Relaxed structures: Ti2ZnN

Superlattices of Ti2ZnN and Ti2ZnO were built with (001) interfaces. Each has n planes of N and then n of O, and n was varied. Indices refer to the conventional cell of the ordered crystal (Cmcm). Each stands free: its atoms and lattice relaxed, so the two kinds of layer share one in-plane lattice. The two pure crystals are given unstrained, in the same structure.

Ti4Zn2ON (Amm2), 1 + 1 superlattice, relaxed in PBEsol (VASP):
{"group": "Amm2", "cell": {"a": 4.115, "b": 2.969, "c": 16.114}, "sites": [["N", "2b", 0.5, 0, 0.3006], ["O", "2a", 0, 0, 0.6997], ["Ti", "2a", 0, 0, 0.1077], ["Ti", "2a", 0, 0, 0.2908], ["Ti", "2b", 0.5, 0, 0.712], ["Ti", "2b", 0.5, 0, 0.8884], ["Zn", "2a", 0, 0, 0.4593], ["Zn", "2b", 0.5, 0, 0.5414]]}

Ti4Zn2ON (C2/m), 2 + 2 superlattice, relaxed in PBEsol (VASP):
{"group": "C2/m", "cell": {"a": 16.117, "b": 2.968, "c": 8.232, "beta": 90.01}, "sites": [["N", "4i", 0.1995, 0.5, 0.1249], ["O", "4i", 0.1996, 0.5, 0.6266], ["Ti", "4i", 0.1086, 0, 0.6211], ["Ti", "4i", 0.1108, 0, 0.1283], ["Ti", "4i", 0.2086, 0.5, 0.3736], ["Ti", "4i", 0.2122, 0.5, 0.8773], ["Zn", "4i", 0.0402, 0.5, 0.3749], ["Zn", "4i", 0.0418, 0.5, 0.875]]}

Ti2ZnO (Cmcm), relaxed in PBEsol (VASP):
{"group": "Cmcm", "cell": {"a": 2.962, "b": 16.161, "c": 4.106}, "sites": [["O", "4c", 0, 0.3002, 0.25], ["Ti", "4c", 0, 0.1085, 0.75], ["Ti", "4c", 0, 0.2912, 0.75], ["Zn", "4c", 0, 0.4589, 0.75]]}
